Relaxed structures: Ge3Si3N8

In Ge3Si3N8, one Si atom in 6 was replaced by B, Al or In. All runs used one cell of 28 atoms, in which the atoms and the lattice relaxed.

B substituting for Si in Ge3Si3N8 (R3), 1 in 6, spin-polarized, relaxed in PBEsol (VASP):
28
Lattice="-0.0018 5.3805 3.8115 4.629 2.6755 -3.7929 -4.6524 2.6911 -3.8105" pbc="T T T"
N -0.046 5.348 -7.277
N -0.005 5.354 -4.427
Ge -1.17 3.975 -4.312
Ge 1.76 5.013 -4.289
Ge -0.544 7.065 -4.202
Si -4.069 4.362 -3.328
Si 1.109 9.361 -3.274
N 2.025 3.833 -2.899
N -2.351 4.371 -2.916
N 0.334 7.868 -2.789
Ge -2.925 7.685 -2.363
Ge 3.361 6.707 -2.327
N -2.328 1.661 -2.093
N -2.086 9.28 -2.078
N 4.377 5.187 -2.031
N 0.029 5.487 -1.55
Si 1.129 4.099 -1.409
Si -1.692 5.088 -1.43
B 0.575 7.064 -1.409
N 0.308 2.578 -1.014
N -2.62 6.507 -0.984
N 2.127 7.073 -1.011
N -0.206 7.814 -0.272
N -2.037 3.927 -0.186
N 2.292 4.334 -0.149
Si 2.833 7.729 0.458
N -0.032 5.351 1.309
Ge -0.528 7.085 1.372

Al substituting for Si in Ge3Si3N8 (R3), 1 in 6, spin-polarized, relaxed in PBEsol (VASP):
28
Lattice="0.0069 5.4279 3.8408 4.7296 2.7437 -3.8744 -4.6919 2.7139 -3.8492" pbc="T T T"
N 0.062 5.477 -7.374
N 0.015 5.471 -4.485
Ge -0.552 7.205 -4.384
Ge -1.186 4.111 -4.301
Ge 1.785 5.076 -4.337
Si 3.011 2.397 -3.385
Si -4.092 4.399 -3.372
N 2.104 3.86 -2.957
N 0.323 8.094 -3.049
N -2.404 4.439 -2.941
Ge -0.582 1.737 -2.405
Ge -2.879 7.801 -2.436
N 4.47 5.271 -2.16
N -2.398 1.654 -2.087
N -2.015 9.4 -2.105
N -0.024 5.328 -1.626
Si 1.155 4.052 -1.465
Al 0.624 7.112 -1.469
Si -1.743 5.082 -1.445
N 0.345 2.552 -1.02
N -2.593 6.588 -1.041
N 2.442 7.139 -1.018
N -2.081 3.941 -0.16
N 2.326 4.386 -0.209
N -0.248 8.028 -0.118
Si -3.527 6.794 0.455
N 0.033 5.45 1.273
Ge -1.175 4.095 1.445

In substituting for Si in Ge3Si3N8 (R3), 1 in 6, relaxed in PBEsol (VASP):
28
Lattice="0.0152 5.4611 3.8529 4.8164 2.8058 -3.9403 -4.7141 2.729 -3.8693" pbc="T T T"
N 0.161 5.579 -7.434
N 0.044 5.572 -4.508
Ge -0.547 7.32 -4.52
Ge 1.823 5.135 -4.377
Ge -1.184 4.225 -4.289
N -0.276 2.735 -3.854
Si 3.153 2.438 -3.405
Si -4.101 4.426 -3.4
N 0.329 8.284 -3.256
N 2.164 3.878 -3.008
N -2.435 4.498 -2.958
Ge -2.834 7.885 -2.489
Ge -0.611 1.751 -2.381
N 4.54 5.34 -2.272
N -2.437 1.636 -2.076
N -1.936 9.483 -2.13
N -0.069 5.192 -1.676
Si 1.18 4.013 -1.514
Si -1.783 5.084 -1.452
In 0.679 7.152 -1.524
N -2.553 6.657 -1.073
N 0.387 2.525 -1.034
N 2.704 7.201 -1.038
N 2.355 4.445 -0.27
N -2.125 3.961 -0.139
Si -3.518 6.872 0.414
N 0.083 5.519 1.221
Ge -1.109 4.138 1.415
